Relaxed structures: AlN

In AlN, one N atom in 27 was replaced by C, P or Se. All runs used one cell of 54 atoms, in which the atoms and the lattice relaxed.

P substituting for N in AlN (F-43m), 1 in 27, relaxed in PBEsol:
{"group": "F-43m", "cell": {"a": 13.255}, "sites": [["Al", "4c", 0.25, 0.25, 0.25], ["Al", "16e", 0.0833, 0.0833, 0.9167], ["Al", "16e", 0.0948, 0.0948, 0.5948], ["Al", "24g", 0.0833, 0.25, 0.75], ["Al", "48h", 0.0834, 0.0834, 0.2499], ["N", "16e", 0.1667, 0.1667, 0.1667], ["N", "16e", 0.1669, 0.1669, 0.8331], ["N", "24f", 0, 0, 0.1668], ["N", "48h", 0.0002, 0.1697, 0.3303], ["P", "4b", 0, 0, 0.5]]}

Se substituting for N in AlN (F-43m), 1 in 27, spin-polarized, relaxed in PBEsol:
{"group": "F-43m", "cell": {"a": 13.26}, "sites": [["Al", "4c", 0.25, 0.25, 0.25], ["Al", "16e", 0.0832, 0.0832, 0.5832], ["Al", "16e", 0.0989, 0.0989, 0.9011], ["Al", "24g", 0.0835, 0.25, 0.75], ["Al", "48h", 0.0835, 0.0835, 0.2508], ["N", "16e", 0.1665, 0.1665, 0.6665], ["N", "16e", 0.1667, 0.1667, 0.3333], ["N", "24f", 0, 0, 0.3332], ["N", "48h", 0.0006, 0.1692, 0.1692], ["Se", "4a", 0, 0, 0]]}
